Relaxed structures: LaSc2Ga2

One point defect at a time was put into LaSc2Ga2: Sc vacancy; La vacancy; Ga-on-La antisite. The perfect cell has 25 atoms. Its lattice was held, and the atoms relaxed.

LaSc2Ga2 (I4/mmm), relaxed in PBEsol:
{"group": "I4/mmm", "cell": {"a": 4.38, "c": 12.169}, "sites": [["Ga", "4e", 0, 0, 0.3976], ["La", "2a", 0, 0, 0], ["Sc", "4d", 0, 0.5, 0.25]]}

A neutral Sc vacancy in LaSc2Ga2 (I4/mmm), 25-atom cell, relaxed in r2SCAN:
{"group": "I-4", "cell": {"a": 9.925, "c": 12.286}, "sites": [["Ga", "4e", 0, 0, 0.3953], ["Ga", "8g", 0.1062, 0.2884, 0.0965], ["Ga", "8g", 0.1063, 0.2982, 0.894], ["La", "2a", 0, 0, 0], ["La", "8g", 0.0963, 0.3012, 0.4992], ["Sc", "2d", 0, 0.5, 0.75], ["Sc", "8g", 0.0926, 0.8037, 0.7511], ["Sc", "8g", 0.0926, 0.775, 0.2504]]}

A neutral Sc vacancy in LaSc2Ga2 (I4/mmm), 25-atom cell, relaxed in PBEsol:
{"group": "I-4", "cell": {"a": 9.794, "c": 12.169}, "sites": [["Ga", "4e", 0, 0, 0.3956], ["Ga", "8g", 0.1046, 0.289, 0.095], ["Ga", "8g", 0.1085, 0.2979, 0.8926], ["La", "2a", 0, 0, 0], ["La", "8g", 0.0963, 0.3011, 0.4997], ["Sc", "2d", 0, 0.5, 0.75], ["Sc", "8g", 0.0917, 0.8055, 0.7525], ["Sc", "8g", 0.092, 0.7715, 0.2512]]}

A neutral La vacancy in LaSc2Ga2 (I4/mmm), 25-atom cell, relaxed in r2SCAN:
{"group": "I4/m", "cell": {"a": 9.925, "c": 12.286}, "sites": [["Ga", "4e", 0, 0, 0.3951], ["Ga", "16i", 0.1034, 0.3062, 0.1019], ["La", "8h", 0.1038, 0.2992, 0.5], ["Sc", "4d", 0, 0.5, 0.25], ["Sc", "16i", 0.1017, 0.7981, 0.2476]]}

A neutral La vacancy in LaSc2Ga2 (I4/mmm), 25-atom cell, relaxed in PBEsol:
{"group": "I4/m", "cell": {"a": 9.794, "c": 12.169}, "sites": [["Ga", "4e", 0, 0, 0.3961], ["Ga", "16i", 0.1026, 0.3055, 0.1018], ["La", "8h", 0.1034, 0.2991, 0.5], ["Sc", "4d", 0, 0.5, 0.25], ["Sc", "16i", 0.1018, 0.7987, 0.2487]]}

A neutral Ga-on-La antisite in LaSc2Ga2 (I4/mmm), 25-atom cell, relaxed in r2SCAN:
{"group": "I4/m", "cell": {"a": 9.925, "c": 12.286}, "sites": [["Ga", "2a", 0, 0, 0], ["Ga", "4e", 0, 0, 0.3953], ["Ga", "16i", 0.1056, 0.3088, 0.1021], ["La", "8h", 0.1007, 0.2983, 0.5], ["Sc", "4d", 0, 0.5, 0.25], ["Sc", "16i", 0.1007, 0.8016, 0.2428]]}

A neutral Ga-on-La antisite in LaSc2Ga2 (I4/mmm), 25-atom cell, relaxed in PBEsol:
{"group": "I4/m", "cell": {"a": 9.794, "c": 12.169}, "sites": [["Ga", "2a", 0, 0, 0], ["Ga", "4e", 0, 0, 0.396], ["Ga", "16i", 0.1051, 0.3083, 0.1021], ["La", "8h", 0.1007, 0.2988, 0.5], ["Sc", "4d", 0, 0.5, 0.25], ["Sc", "16i", 0.1006, 0.802, 0.2435]]}
